Magnetic moments of Ni6OF11 (Amm2)

The starting structure is Materials Project mp-754507.

VASP relaxed the atoms and the lattice in PBE+U, with PBE PAW potentials (O, F, Ni_pv), a 520 eV cutoff, Gaussian smearing of 0.05 eV, U = 6.2 eV on Ni d and 3×5×5 k-points along the computed cell's own vectors. r2SCAN was run once at that geometry, with no U, from the same starting spins. The spins are collinear and spin–orbit coupling is left out, so no moment has an orbital part. An atom's moment is the part within a sphere round it, so the atoms' moments needn't add up to the cell's. In a test, such moments on V to Ni lay typically 0.2 to 0.4 μB from measured ordered moments. In a test, a search of spin orders like the one below ended with antiparallel spins for three in four known antiferromagnets, and with parallel ones for seven in eight ferromagnets.

Computing times, on virtual CPUs of a shared Intel Xeon server
Method | k-points | Work | Runs | Total CPU time
PBE+U (VASP) | 3×5×5 | 1 cell of 18 atoms, relaxed | 12 | 4.6 h
r2SCAN (VASP) | 3×5×5 | 1 cell of 18 atoms, fixed geometry | 1 | 67 min
A total includes any relaxation, mostly from another method's geometry, and further runs for band edges, spin states, other properties or references, whose cells and meshes can differ.

The PBE+U formation energy is against the pure elements, each relaxed by the same method but with no U on Ni. It includes the fitted corrections of Wang et al. (2021) that the Materials Project uses: −0.687 eV for each O, −0.462 eV for each F and −2.541 eV for each Ni. In a test on known compounds, such values lay typically 0.05 eV per atom from measured enthalpies, and over 0.18 in one case of ten. It doesn't show whether the crystal is stable against other compounds.

The crystal is orthorhombic, Amm2 (No. 38), with a = 9.283 Å, b = 6.693 Å, c = 6.646 Å. These and the sites are of the conventional cell, and the computed one has 18 atoms.

Element | Site | Position | Spin moment in PBE+U (μB) | Spin moment in r2SCAN (μB)
O | 2a | 0, 0, 0.1908 | 0.71 | 0.64
F | 4c | 0.3332, 0, 0.1984 | 0.02 | 0.04
F | 8f | 0.1670, 0.1971, 0.4987 | −0.01 | −0.03
F | 4e | 1/2, 0.3033, 0.0029 | −0.02 | −0.03
F | 4c | 0.3317, 0, 0.8063 | 0.02 | 0.03
F | 2a | 0, 0, 0.7956 | 0.03 | 0.05
Ni | 2b | 1/2, 0, 0.0017 | 1.84 | 1.75
Ni | 4c | 0.1634, 0, 0.0034 | 1.86 | 1.81
Ni | 2a | 0, 0, 0.4911 | −1.80 | −1.66
Ni | 4c | 0.3334, 0, 0.5020 | −1.84 | −1.75

Property | Method and value
Net spin moment of the 18-atom cell | PBE+U gives 1.00 μB, r2SCAN gives 1.00 μB
Formation energy | PBE+U gives −2.188 eV/atom
Volume | PBE+U gives 11.47 Å³ per atom

In PBE+U the state given has antiparallel spins that don't cancel, and a gap at the computed k-points. Its spins started with sizes of 1 μB on Ni. The crystal was first relaxed from a start with parallel spins, and two other patterns of signs were then tried at that geometry. The lower lay 5 meV per atom of Ni below the first state, so it was relaxed in its turn and is the one given. The first had parallel spins, with a net moment of 13.00 μB for this cell. So small a difference leaves the true order open. The relaxation kept the symmetry of the atoms and their starting spins. Any distortions of under 0.02 Å were then averaged out.